Relaxed structures: SrAl2ZrO6

Hydrostatic pressure was applied to SrAl2ZrO6. The atoms and the lattice relaxed at each pressure.

SrAl2ZrO6 (P4/mmm), at 3 GPa, relaxed in PBEsol (VASP):
{"group": "P4/mmm", "cell": {"a": 3.662, "c": 7.341}, "sites": [["Al", "2g", 0, 0, 0.2473], ["O", "1a", 0, 0, 0], ["O", "1b", 0, 0, 0.5], ["O", "4i", 0, 0.5, 0.2185], ["Sr", "1d", 0.5, 0.5, 0.5], ["Zr", "1c", 0.5, 0.5, 0]]}

SrAl2ZrO6 (P4/mmm), at 6 GPa, relaxed in PBEsol (VASP):
{"group": "P4/mmm", "cell": {"a": 3.647, "c": 7.308}, "sites": [["Al", "2g", 0, 0, 0.2477], ["O", "1a", 0, 0, 0], ["O", "1b", 0, 0, 0.5], ["O", "4i", 0, 0.5, 0.2189], ["Sr", "1d", 0.5, 0.5, 0.5], ["Zr", "1c", 0.5, 0.5, 0]]}

SrAl2ZrO6 (P4/mmm), at 9 GPa, relaxed in PBEsol (VASP):
{"group": "P4/mmm", "cell": {"a": 3.632, "c": 7.276}, "sites": [["Al", "2g", 0, 0, 0.2481], ["O", "1a", 0, 0, 0], ["O", "1b", 0, 0, 0.5], ["O", "4i", 0, 0.5, 0.2193], ["Sr", "1d", 0.5, 0.5, 0.5], ["Zr", "1c", 0.5, 0.5, 0]]}
